SnSi2CO8 (P-4m2)

This crystal was built from SiO2 (Fd-3m) by replacing 50% of the Si by Ge in an ordered pattern, then making a 1 + 1 superlattice of Ge and Sn (001) planes, then replacing Ge by C.

GPAW relaxed the cell in PBEsol, with GPAW's PBE PAW data sets, plane waves to 800 eV, Gaussian smearing of 0.02 eV. That geometry also served for the hybrid HSE03 (VASP). A copy was also relaxed with the machine-learned potential SevenNet-0.

Computing times, on virtual CPUs of a shared server
Method | k-points | One run
PBEsol (GPAW) | 5×5×4 | 3.1 min on 2 CPUs
SCAN (VASP) | 5×5×4 | not given
HSE03 (VASP) | 3×3×2 | not given
SevenNet-0 | n/a | under 1 s on 1 CPU
One run is the wall time to compute the 12-atom cell from scratch, at fixed geometry with those k-points, plus any analysis of its bands, orbitals and charges, which differs between methods.

A machine-learned potential finds that this structure, once disturbed, distorts and gains at least 178 meV per atom. The formation energy's elemental references include diamond-cubic C.

The crystal is tetragonal (P-4m2). Its primitive cell in POSCAR format:
SnSi2CO8
1.0
5.1586 0 0
0 5.1586 0
0 0 7.8238
O Sn C Si
8 1 1 2
Direct
0.7539 0 0.4226
0.2229 0.5 0.8494
0.5 0.7461 0.0774
0 0.2771 0.6506
0.5 0.2539 0.0774
0 0.7229 0.6506
0.2461 0 0.4226
0.7771 0.5 0.8494
0.5 0 0.25
0 0.5 0.75
0.5 0.5 0.9527
0 0 0.5473

Si has 4 O at 1.60 to 1.64 Å; Sn has 4 O at 1.88 Å; C has 4 O at 1.39 Å.

Band gap (eV): PBEsol gives 3.19, HSE03 gives 4.76
Formation energy (eV/atom): PBEsol gives −1.752, SevenNet-0 gives −1.794
Volume per atom (Å³): PBEsol gives 17.35, SevenNet-0 gives 17.53
Harmonic-mean electron mass (m_e): PBEsol gives 0.756
Highest TO phonon at Γ (cm⁻¹): SevenNet-0 gives 1175

In PBEsol the gap is nearly direct; the valence edge is mainly O p; the conduction edge is mainly Sn s and O s.

At 0 K, local-orbital LDA in the program CP2K finds it unstable, with imaginary vibration at the zone centre (down to 186i cm⁻¹).